Relaxed structures: Zn4SSe2Te

In Zn4SSe2Te, every Zn atom was replaced by Cd or Hg. Each began in the structure of Zn4SSe2Te, and the atoms and the lattice relaxed within its symmetry.

Zn4SSe2Te (Amm2), relaxed in r2SCAN (our DFT code):
{"group": "Amm2", "cell": {"a": 4.044, "b": 8.085, "c": 11.423}, "sites": [["S", "2b", 0.5, 0, 0.7502], ["Se", "4d", 0, 0.2478, 0.4997], ["Te", "2b", 0.5, 0, 0.2511], ["Zn", "2a", 0, 0, 0.1139], ["Zn", "2a", 0, 0, 0.6329], ["Zn", "4e", 0.5, 0.2327, 0.8763]]}

Zn4SSe2Te (Amm2), relaxed in LDA (CP2K):
{"group": "Amm2", "cell": {"a": 3.986, "b": 7.971, "c": 11.258}, "sites": [["S", "2b", 0.5, 0, 0.7499], ["Se", "4d", 0, 0.2472, 0.4997], ["Te", "2b", 0.5, 0, 0.2513], ["Zn", "2a", 0, 0, 0.1136], ["Zn", "2a", 0, 0, 0.6332], ["Zn", "4e", 0.5, 0.232, 0.8763]]}

Cd4SSe2Te (Amm2), relaxed in r2SCAN (our DFT code):
{"group": "Amm2", "cell": {"a": 4.367, "b": 8.743, "c": 12.345}, "sites": [["Cd", "2a", 0, 0, 0.1139], ["Cd", "2a", 0, 0, 0.6325], ["Cd", "4e", 0.5, 0.2334, 0.8764], ["S", "2b", 0.5, 0, 0.7493], ["Se", "4d", 0, 0.246, 0.4998], ["Te", "2b", 0.5, 0, 0.2517]]}

Cd4SSe2Te (Amm2), relaxed in LDA (CP2K):
{"group": "Amm2", "cell": {"a": 4.302, "b": 8.61, "c": 12.161}, "sites": [["Cd", "2a", 0, 0, 0.1137], ["Cd", "2a", 0, 0, 0.6324], ["Cd", "4e", 0.5, 0.2336, 0.8766], ["S", "2b", 0.5, 0, 0.7493], ["Se", "4d", 0, 0.2456, 0.4998], ["Te", "2b", 0.5, 0, 0.2518]]}

Hg4SSe2Te (Amm2), relaxed in r2SCAN (our DFT code):
{"group": "Amm2", "cell": {"a": 4.394, "b": 8.806, "c": 12.445}, "sites": [["Hg", "2a", 0, 0, 0.1137], ["Hg", "2a", 0, 0, 0.6334], ["Hg", "4e", 0.5, 0.2352, 0.8755], ["S", "2b", 0.5, 0, 0.7504], ["Se", "4d", 0, 0.2459, 0.5002], ["Te", "2b", 0.5, 0, 0.2511]]}

Hg4SSe2Te (Amm2), relaxed in PBEsol (our DFT code):
{"group": "Amm2", "cell": {"a": 4.357, "b": 8.734, "c": 12.326}, "sites": [["Hg", "2a", 0, 0, 0.1144], ["Hg", "2a", 0, 0, 0.6329], ["Hg", "4e", 0.5, 0.2341, 0.8754], ["S", "2b", 0.5, 0, 0.7499], ["Se", "4d", 0, 0.2462, 0.5002], ["Te", "2b", 0.5, 0, 0.2518]]}
